Crystal record: CaMgAuIn (Cmc21)

The starting structure is a calculated one from the Open Quantum Materials Database.

Structure relaxed by r2SCAN in the program VASP. Relaxed separately: PBEsol (VASP) and the machine-learned potential PET-OMAD-S.

Computing times, on virtual CPUs of a shared AMD EPYC server
Method | k-points | One run
r2SCAN (VASP) | 9×9×5 | 4.7 min on 2 CPUs
PBEsol (VASP) | 9×9×5 | 3.3 min on 1 CPU
MGGAC (VASP) | 9×9×5 | 3.9 min on 2 CPUs
PET-OMAD-S | n/a | under 1 s on 1 CPU
One run is the wall time to compute the 8-atom cell from scratch, at fixed geometry with those k-points, plus any analysis of its bands, orbitals and charges, which differs between methods.

The density of states is a broadened average over interpolated bands, and can be 20% or more from the value at the Fermi level itself.

The crystal is orthorhombic, Cmc21 (No. 36), with a = 4.487 Å, b = 10.479 Å, c = 7.975 Å. Its sites are Mg 4a (0, 0.6552, 0.306); Ca 4a (0, 0.0629, 0.001); In 4a (0, 0.3634, 0.194); Au 4a (0, 0.2244, 0.496).

Formation energy (eV/atom): r2SCAN gives −0.638, PBEsol gives −0.588, PET-OMAD-S gives −0.589
Volume per atom (Å³): r2SCAN gives 23.43, PBEsol gives 22.92, PET-OMAD-S gives 22.87
Bulk modulus (GPa): PBEsol gives 58, PET-OMAD-S gives 54
Density of states at E_F (states/eV per atom): r2SCAN gives 0.40, PBEsol gives 0.43
Shear modulus (GPa): PBEsol gives 24, PET-OMAD-S gives 25
Debye temperature from elasticity (K): PBEsol gives 218, PET-OMAD-S gives 225
Highest phonon at Γ (cm⁻¹): PBEsol gives 238, PET-OMAD-S gives 236

It has no band gap in r2SCAN.

At 0 K, PBEsol finds no imaginary vibration at the zone centre.